Trigonal Ge3S5Te from first principles

Ge3S5Te was modelled from Hf3S5Te (P3m1; itself made from HfS2 by substitution) by replacing Hf by Ge.

Method
VASP relaxed the cell in r2SCAN+rVV10, with PBE PAW potentials (S, Ge_d, Te), a 500 eV cutoff, Gaussian smearing of 0.1 eV.

Computing times, on virtual CPUs of a shared Intel Xeon server
Method | k-points | One run
r2SCAN+rVV10 (VASP) | 11×11×2 | 4.4 min on 4 CPUs
TM (VASP) | 11×11×2 | 6.4 min on 1 CPU
HSE06 (VASP) | 10×10×2 | 14 min on 16 CPUs
One run is the wall time to compute the 9-atom cell from scratch, at fixed geometry with those k-points, plus any analysis of its bands, orbitals and charges, which differs between methods. HSE06 (VASP) takes its exact exchange from every second k-point along each axis.

The formation energy's elemental references include the S8 molecule. The density of states is a broadened average over interpolated bands, and can be 20% or more from the value at the Fermi level itself.

Structure
The crystal is trigonal (P3m1). Its primitive cell in POSCAR format:
Ge3S5Te
1.0
-1.7156 2.9716 0
-1.7156 -2.9716 0
0 0 18.4643
S Te Ge
5 1 3
Direct
0.6667 0.3333 0.271
0.6667 0.3333 0.5883
0.3333 0.6667 0.4204
0.6667 0.3333 0.9026
0.3333 0.6667 0.7375
0.3333 0.6667 0.0968
0 0 0.9745
0 0 0.3462
0 0 0.6627

Properties
Property | r2SCAN+rVV10
Formation energy (eV/atom) | −0.252
Volume per atom (Å³) | 20.92
Density of states at E_F (states/eV per atom) | 0.24

It has no band gap in r2SCAN+rVV10, and the states at the Fermi level are mainly Te p and S p. It has none in HSE06 either.